Relaxed structures: Sr3CuFe2O6

A uniaxial stress strained Sr3CuFe2O6 along [100]. Positive strain is tensile. The atoms and the rest of the lattice relaxed, so that the only stress is the imposed one.

Sr3CuFe2O6 (P4/mmm), +0.75% uniaxial strain along [100], spin-polarized, relaxed in PBE (VASP):
{"group": "Pmmm", "cell": {"a": 3.931, "b": 3.973, "c": 10.612}, "sites": [["Cu", "1a", 0, 0, 0], ["Fe", "2q", 0, 0, 0.3355], ["O", "1b", 0.5, 0, 0], ["O", "1e", 0, 0.5, 0], ["O", "2r", 0, 0.5, 0.3341], ["O", "2s", 0.5, 0, 0.3342], ["Sr", "1h", 0.5, 0.5, 0.5], ["Sr", "2t", 0.5, 0.5, 0.1583]]}

Sr3CuFe2O6 (P4/mmm), +1.5% uniaxial strain along [100], spin-polarized, relaxed in PBE (VASP):
{"group": "Pmmm", "cell": {"a": 3.92, "b": 4.003, "c": 10.6}, "sites": [["Cu", "1a", 0, 0, 0], ["Fe", "2q", 0, 0, 0.3355], ["O", "1b", 0.5, 0, 0], ["O", "1e", 0, 0.5, 0], ["O", "2r", 0, 0.5, 0.3341], ["O", "2s", 0.5, 0, 0.3343], ["Sr", "1h", 0.5, 0.5, 0.5], ["Sr", "2t", 0.5, 0.5, 0.1583]]}

Sr3CuFe2O6 (P4/mmm), +2.25% uniaxial strain along [100], spin-polarized, relaxed in PBE (VASP):
{"group": "Pmmm", "cell": {"a": 3.91, "b": 4.032, "c": 10.588}, "sites": [["Cu", "1a", 0, 0, 0], ["Fe", "2q", 0, 0, 0.3355], ["O", "1b", 0.5, 0, 0], ["O", "1e", 0, 0.5, 0], ["O", "2r", 0, 0.5, 0.3339], ["O", "2s", 0.5, 0, 0.3346], ["Sr", "1h", 0.5, 0.5, 0.5], ["Sr", "2t", 0.5, 0.5, 0.1584]]}

Sr3CuFe2O6 (P4/mmm), +2.25% uniaxial strain along [100], other dimensions held, spin-polarized, relaxed in PBE (VASP):
{"group": "Pmmm", "cell": {"a": 3.944, "b": 4.032, "c": 10.626}, "sites": [["Cu", "1a", 0, 0, 0], ["Fe", "2q", 0, 0, 0.3352], ["O", "1b", 0.5, 0, 0], ["O", "1e", 0, 0.5, 0], ["O", "2r", 0, 0.5, 0.3341], ["O", "2s", 0.5, 0, 0.3345], ["Sr", "1h", 0.5, 0.5, 0.5], ["Sr", "2t", 0.5, 0.5, 0.1581]]}
